Relaxed structures: W2Mo2Te5SSe2

One point defect at a time was put into W2Mo2Te5SSe2: Te vacancy (site 5 of 5); F interstitial. The perfect cell has 24 atoms. Its lattice was held, and the atoms relaxed.

A neutral Te vacancy (site 5 of 5) in W2Mo2Te5SSe2 (Cm), 24-atom cell, relaxed in r2SCAN+rVV10:
23
Lattice="-3.4252 -5.9403 0.0055 6.857 -0.0038 -0.0055 1.7023 2.9642 13.8224" pbc="T T T"
Se 0.005 -3.96 1.708
Se 3.434 -3.955 1.711
Se 1.724 -0.992 1.711
Se 5.14 -0.995 1.702
Mo 1.719 -4.953 3.305
Mo -1.706 -4.948 3.316
Mo 0.003 -1.978 3.304
Mo 3.436 -1.979 3.318
Te 0.014 -3.954 5.164
Te 3.43 -3.966 5.158
Te 1.713 -0.99 5.16
Te 5.157 -0.986 5.163
Te 3.457 -2.012 8.585
Te 1.702 1.029 8.587
S 5.111 0.969 8.766
S -0.056 -2.015 8.949
W 1.644 -1.033 10.351
W 5.2 -0.83 10.353
W 3.6 1.946 10.354
W 6.636 1.852 10.357
Te 1.709 0.984 12.149
Te 3.422 -1.982 12.15
Te -0.006 -1.984 12.265

A neutral Te vacancy (site 5 of 5) in W2Mo2Te5SSe2 (Cm), 24-atom cell, relaxed in rVV10:
23
Lattice="-3.4794 -6.0354 0.0037 6.9665 -0.0044 -0.0037 1.7328 3.0137 13.8564" pbc="T T T"
Se 0.005 -4.024 1.687
Se 3.489 -4.018 1.69
Se 1.752 -1.008 1.69
Se 5.221 -1.012 1.68
Mo -1.734 -5.027 3.321
Mo 1.746 -5.034 3.31
Mo 0.001 -2.01 3.309
Mo 3.491 -2.011 3.325
Te 0.014 -4.017 5.201
Te 3.483 -4.031 5.195
Te 1.738 -1.008 5.198
Te 5.24 -1.002 5.203
Te 3.517 -2.041 8.587
Te 1.736 1.047 8.589
S 5.198 0.987 8.754
S -0.053 -2.045 8.96
W 1.669 -1.05 10.377
W 5.292 -0.824 10.381
W 6.731 1.874 10.388
W 3.679 1.975 10.382
Te 3.482 -2.012 12.204
Te 1.742 1.003 12.204
Te -0.005 -2.015 12.326

A neutral F interstitial in W2Mo2Te5SSe2 (Cm), 24-atom cell, relaxed in r2SCAN+rVV10:
25
Lattice="-3.4252 -5.9403 0.0055 6.857 -0.0038 -0.0055 1.7023 2.9642 13.8224" pbc="T T T"
Se 0.041 -4.015 1.749
Se 3.434 -4.016 1.754
Se 1.736 -1.078 1.755
Se 5.17 -1.053 1.777
Mo -1.686 -5.013 3.299
Mo 1.734 -5.005 3.368
Mo 0.029 -2.054 3.366
Mo 3.455 -2.045 3.364
Te 0.003 -4.037 5.21
Te 3.485 -4.041 5.187
Te 1.741 -1.022 5.187
Te 5.177 -1.049 5.22
F 1.656 -3.097 6.983
Te 3.402 -2.08 8.636
Te 1.693 0.896 8.629
S 5.097 0.867 9.046
S -0.055 -2.081 9.052
W 6.76 1.847 10.447
W 1.625 -1.131 10.454
W 5.179 -1.054 10.481
W 3.452 1.912 10.46
Te 3.407 -2.078 12.265
Te 1.69 0.895 12.257
Te -0.025 -2.086 12.399
Te 5.109 0.896 12.391

A neutral F interstitial in W2Mo2Te5SSe2 (Cm), 24-atom cell, relaxed in rVV10:
25
Lattice="-3.4794 -6.0354 0.0037 6.9665 -0.0044 -0.0037 1.7328 3.0137 13.8564" pbc="T T T"
Se 0.035 -4.081 1.727
Se 3.483 -4.083 1.733
Se 1.759 -1.096 1.733
Se 5.246 -1.071 1.753
Mo -1.72 -5.096 3.301
Mo 1.755 -5.089 3.37
Mo 0.021 -2.086 3.367
Mo 3.505 -2.079 3.368
Te -0.003 -4.102 5.241
Te 3.532 -4.11 5.219
Te 1.76 -1.042 5.218
Te 5.254 -1.068 5.259
F 1.683 -3.152 7.004
Te 3.467 -2.108 8.638
Te 1.731 0.915 8.624
S -0.046 -2.11 9.06
S 5.189 0.884 9.057
W 1.658 -1.145 10.48
W 5.276 -1.065 10.506
W 3.519 1.947 10.486
W 6.877 1.878 10.475
Te 3.471 -2.107 12.319
Te 1.727 0.914 12.314
Te -0.016 -2.115 12.459
Te 5.201 0.914 12.453
